Relaxed structures: Nb3SnS5Se3

Hydrostatic pressure was applied to Nb3SnS5Se3. The atoms and the lattice relaxed at each pressure.

Nb3SnS5Se3 (P3m1), at 0.5 GPa, relaxed in r2SCAN+rVV10 (VASP):
{"group": "P3m1", "cell": {"a": 3.506, "c": 23.893}, "sites": [["Nb", "1a", 0, 0, 0.5079], ["Nb", "1a", 0, 0, 0.7481], ["Nb", "1a", 0, 0, 0.9875], ["S", "1b", "1/3", "2/3", 0.5693], ["S", "1b", "1/3", "2/3", 0.8096], ["S", "1c", "2/3", "1/3", 0.4464], ["S", "1c", "2/3", "1/3", 0.6867], ["S", "1c", "2/3", "1/3", 0.9269], ["Se", "1b", "1/3", "2/3", 0.0568], ["Se", "1b", "1/3", "2/3", 0.3239], ["Se", "1c", "2/3", "1/3", 0.1832], ["Sn", "1a", 0, 0, 0.2537]]}

Nb3SnS5Se3 (P3m1), at 0.5 GPa, relaxed in rev-vdW-DF2 (VASP):
{"group": "P3m1", "cell": {"a": 3.488, "c": 23.711}, "sites": [["Nb", "1a", 0, 0, 0.5083], ["Nb", "1a", 0, 0, 0.7481], ["Nb", "1a", 0, 0, 0.987], ["S", "1b", "1/3", "2/3", 0.571], ["S", "1b", "1/3", "2/3", 0.8109], ["S", "1c", "2/3", "1/3", 0.4455], ["S", "1c", "2/3", "1/3", 0.6854], ["S", "1c", "2/3", "1/3", 0.9251], ["Se", "1b", "1/3", "2/3", 0.0578], ["Se", "1b", "1/3", "2/3", 0.3265], ["Se", "1c", "2/3", "1/3", 0.1807], ["Sn", "1a", 0, 0, 0.2538]]}

Nb3SnS5Se3 (P3m1), at 1 GPa, relaxed in r2SCAN+rVV10 (VASP):
{"group": "P3m1", "cell": {"a": 3.5, "c": 23.696}, "sites": [["Nb", "1a", 0, 0, 0.5079], ["Nb", "1a", 0, 0, 0.7481], ["Nb", "1a", 0, 0, 0.9875], ["S", "1b", "1/3", "2/3", 0.5699], ["S", "1b", "1/3", "2/3", 0.8101], ["S", "1c", "2/3", "1/3", 0.4459], ["S", "1c", "2/3", "1/3", 0.6862], ["S", "1c", "2/3", "1/3", 0.9263], ["Se", "1b", "1/3", "2/3", 0.0573], ["Se", "1b", "1/3", "2/3", 0.3245], ["Se", "1c", "2/3", "1/3", 0.1826], ["Sn", "1a", 0, 0, 0.2537]]}

Nb3SnS5Se3 (P3m1), at 1 GPa, relaxed in rev-vdW-DF2 (VASP):
{"group": "P3m1", "cell": {"a": 3.481, "c": 23.535}, "sites": [["Nb", "1a", 0, 0, 0.5083], ["Nb", "1a", 0, 0, 0.7481], ["Nb", "1a", 0, 0, 0.987], ["S", "1b", "1/3", "2/3", 0.5715], ["S", "1b", "1/3", "2/3", 0.8114], ["S", "1c", "2/3", "1/3", 0.445], ["S", "1c", "2/3", "1/3", 0.6849], ["S", "1c", "2/3", "1/3", 0.9246], ["Se", "1b", "1/3", "2/3", 0.0583], ["Se", "1b", "1/3", "2/3", 0.3271], ["Se", "1c", "2/3", "1/3", 0.1801], ["Sn", "1a", 0, 0, 0.2538]]}

Nb3SnS5Se3 (P3m1), at 1.5 GPa, relaxed in r2SCAN+rVV10 (VASP):
{"group": "P3m1", "cell": {"a": 3.494, "c": 23.53}, "sites": [["Nb", "1a", 0, 0, 0.5079], ["Nb", "1a", 0, 0, 0.7482], ["Nb", "1a", 0, 0, 0.9875], ["S", "1b", "1/3", "2/3", 0.5704], ["S", "1b", "1/3", "2/3", 0.8106], ["S", "1c", "2/3", "1/3", 0.4454], ["S", "1c", "2/3", "1/3", 0.6857], ["S", "1c", "2/3", "1/3", 0.9258], ["Se", "1b", "1/3", "2/3", 0.0578], ["Se", "1b", "1/3", "2/3", 0.325], ["Se", "1c", "2/3", "1/3", 0.182], ["Sn", "1a", 0, 0, 0.2536]]}

Nb3SnS5Se3 (P3m1), at 1.5 GPa, relaxed in rev-vdW-DF2 (VASP):
{"group": "P3m1", "cell": {"a": 3.474, "c": 23.384}, "sites": [["Nb", "1a", 0, 0, 0.5083], ["Nb", "1a", 0, 0, 0.7481], ["Nb", "1a", 0, 0, 0.987], ["S", "1b", "1/3", "2/3", 0.572], ["S", "1b", "1/3", "2/3", 0.8119], ["S", "1c", "2/3", "1/3", 0.4445], ["S", "1c", "2/3", "1/3", 0.6844], ["S", "1c", "2/3", "1/3", 0.9241], ["Se", "1b", "1/3", "2/3", 0.0588], ["Se", "1b", "1/3", "2/3", 0.3276], ["Se", "1c", "2/3", "1/3", 0.1795], ["Sn", "1a", 0, 0, 0.2538]]}

Nb3SnS5Se3 (P3m1), at 2 GPa, relaxed in r2SCAN+rVV10 (VASP):
{"group": "P3m1", "cell": {"a": 3.488, "c": 23.381}, "sites": [["Nb", "1a", 0, 0, 0.5079], ["Nb", "1a", 0, 0, 0.7481], ["Nb", "1a", 0, 0, 0.9875], ["S", "1b", "1/3", "2/3", 0.5708], ["S", "1b", "1/3", "2/3", 0.811], ["S", "1c", "2/3", "1/3", 0.445], ["S", "1c", "2/3", "1/3", 0.6853], ["S", "1c", "2/3", "1/3", 0.9254], ["Se", "1b", "1/3", "2/3", 0.0583], ["Se", "1b", "1/3", "2/3", 0.3255], ["Se", "1c", "2/3", "1/3", 0.1816], ["Sn", "1a", 0, 0, 0.2537]]}

Nb3SnS5Se3 (P3m1), at 2 GPa, relaxed in rev-vdW-DF2 (VASP):
{"group": "P3m1", "cell": {"a": 3.467, "c": 23.249}, "sites": [["Nb", "1a", 0, 0, 0.5083], ["Nb", "1a", 0, 0, 0.7481], ["Nb", "1a", 0, 0, 0.987], ["S", "1b", "1/3", "2/3", 0.5724], ["S", "1b", "1/3", "2/3", 0.8123], ["S", "1c", "2/3", "1/3", 0.444], ["S", "1c", "2/3", "1/3", 0.684], ["S", "1c", "2/3", "1/3", 0.9237], ["Se", "1b", "1/3", "2/3", 0.0593], ["Se", "1b", "1/3", "2/3", 0.328], ["Se", "1c", "2/3", "1/3", 0.179], ["Sn", "1a", 0, 0, 0.2537]]}
